Relaxed structures: LiH

In LiH, one Li atom in 27 was replaced by Pd or Pb. All runs used one cell of 54 atoms, in which the atoms and the lattice relaxed.

Pd substituting for Li in LiH (Fm-3m), 1 in 27, relaxed in PBEsol (Quantum ESPRESSO) (doubtful):
{"group": "I4mm", "cell": {"a": 8.404, "c": 12.167}, "sites": [["H", "2a", 0, 0, 0.1899], ["H", "2a", 0, 0, 0.5022], ["H", "2a", 0, 0, 0.8246], ["H", "8c", 0.1501, 0.1501, 0.9984], ["H", "8c", 0.1686, 0.1686, 0.6642], ["H", "8c", 0.1686, 0.1686, 0.3388], ["H", "8d", 0, 0.3326, 0.1668], ["H", "8d", 0, 0.3339, 0.5007], ["H", "8d", 0, 0.336, 0.8316], ["Li", "2a", 0, 0, 0.3385], ["Li", "2a", 0, 0, 0.6644], ["Li", "8c", 0.1598, 0.1598, 0.1683], ["Li", "8c", 0.1646, 0.1646, 0.5005], ["Li", "8c", 0.1659, 0.1659, 0.8286], ["Li", "8d", 0, 0.3335, 0.3329], ["Li", "8d", 0, 0.3336, 0.9987], ["Li", "8d", 0, 0.3347, 0.6662], ["Pd", "2a", 0, 0, 0.9878]]}

Pb substituting for Li in LiH (Fm-3m), 1 in 27, spin-polarized, relaxed in PBEsol (Quantum ESPRESSO):
{"group": "Fm-3m", "cell": {"a": 12.214}, "sites": [["H", "4b", 0, 0, 0.5], ["H", "24e", 0, 0, 0.1885], ["H", "32f", 0.1662, 0.1662, 0.1662], ["H", "48i", 0, 0.1663, 0.3337], ["Li", "24e", 0, 0, 0.338], ["Li", "32f", 0.1661, 0.1661, 0.3339], ["Li", "48h", 0, 0.172, 0.172], ["Pb", "4a", 0, 0, 0]]}
